Relaxed structures: Au2GaAsSe4

In Au2GaAsSe4, every Ga atom was replaced by Al, Sc or In. Each began in the structure of Au2GaAsSe4, and the atoms and the lattice relaxed within its symmetry.

Au2GaAsSe4 (I-4), unstable to distortion according to a learned potential, relaxed in PBEsol (VASP):
{"group": "I-4", "cell": {"a": 5.909, "c": 11.675}, "sites": [["As", "2c", 0, 0.5, 0.25], ["Au", "2a", 0, 0, 0], ["Au", "2d", 0, 0.5, 0.75], ["Ga", "2b", 0, 0, 0.5], ["Se", "8g", 0.237, 0.756, 0.6188]]}

Au2AlAsSe4 (I-4), unstable to distortion according to a learned potential, relaxed in PBEsol (VASP):
{"group": "I-4", "cell": {"a": 5.911, "c": 11.594}, "sites": [["Al", "2b", 0, 0, 0.5], ["As", "2c", 0, 0.5, 0.25], ["Au", "2a", 0, 0, 0], ["Au", "2d", 0, 0.5, 0.75], ["Se", "8g", 0.2356, 0.7585, 0.618]]}

Au2AlAsSe4 (I-4), unstable to distortion according to a learned potential, relaxed in r2SCAN (VASP):
{"group": "I-4", "cell": {"a": 5.972, "c": 11.569}, "sites": [["Al", "2b", 0, 0, 0.5], ["As", "2c", 0, 0.5, 0.25], ["Au", "2a", 0, 0, 0], ["Au", "2d", 0, 0.5, 0.75], ["Se", "8g", 0.2341, 0.763, 0.6175]]}

Au2ScAsSe4 (I-4), unstable to distortion according to a learned potential, relaxed in PBEsol (VASP):
{"group": "I-4", "cell": {"a": 5.912, "c": 12.059}, "sites": [["As", "2c", 0, 0.5, 0.25], ["Au", "2a", 0, 0, 0], ["Au", "2d", 0, 0.5, 0.75], ["Sc", "2b", 0, 0, 0.5], ["Se", "8g", 0.2491, 0.2501, 0.8749]]}

Au2ScAsSe4 (I-4), unstable to distortion according to a learned potential, relaxed in r2SCAN (VASP):
{"group": "I-4", "cell": {"a": 5.993, "c": 12.055}, "sites": [["As", "2c", 0, 0.5, 0.25], ["Au", "2a", 0, 0, 0], ["Au", "2d", 0, 0.5, 0.75], ["Sc", "2b", 0, 0, 0.5], ["Se", "8g", 0.248, 0.25, 0.3748]]}

Au2InAsSe4 (I-4), unstable to distortion according to a learned potential, relaxed in PBEsol (VASP):
{"group": "I-4", "cell": {"a": 6.021, "c": 11.905}, "sites": [["As", "2c", 0, 0.5, 0.25], ["Au", "2a", 0, 0, 0], ["Au", "2d", 0, 0.5, 0.75], ["In", "2b", 0, 0, 0.5], ["Se", "8g", 0.2433, 0.2492, 0.8743]]}

Au2InAsSe4 (I-4), unstable to distortion according to a learned potential, relaxed in r2SCAN (VASP):
{"group": "I-4", "cell": {"a": 6.082, "c": 11.914}, "sites": [["As", "2c", 0, 0.5, 0.25], ["Au", "2a", 0, 0, 0], ["Au", "2d", 0, 0.5, 0.75], ["In", "2b", 0, 0, 0.5], ["Se", "8g", 0.2472, 0.2499, 0.8745]]}

Au2InAsSe4 (I-4), held on the lattice of Au2GaAsSe4, relaxed in HSE06 (VASP):
{"group": "I-4", "cell": {"a": 5.968, "c": 11.681}, "sites": [["As", "2c", 0, 0.5, 0.25], ["Au", "2a", 0, 0, 0], ["Au", "2d", 0, 0.5, 0.75], ["In", "2b", 0, 0, 0.5], ["Se", "8g", 0.2493, 0.2495, 0.8743]]}

Au2InAsSe4 (I-4), held on the lattice of Au2GaAsSe4, relaxed in PBEsol (VASP):
{"group": "I-4", "cell": {"a": 5.909, "c": 11.675}, "sites": [["As", "2c", 0, 0.5, 0.25], ["Au", "2a", 0, 0, 0], ["Au", "2d", 0, 0.5, 0.75], ["In", "2b", 0, 0, 0.5], ["Se", "8g", 0.2434, 0.2493, 0.8743]]}

Au2InAsSe4 (I-4), held on the lattice of Au2GaAsSe4, relaxed in r2SCAN (VASP):
{"group": "I-4", "cell": {"a": 5.969, "c": 11.665}, "sites": [["As", "2c", 0, 0.5, 0.25], ["Au", "2a", 0, 0, 0], ["Au", "2d", 0, 0.5, 0.75], ["In", "2b", 0, 0, 0.5], ["Se", "8g", 0.2464, 0.2499, 0.8745]]}
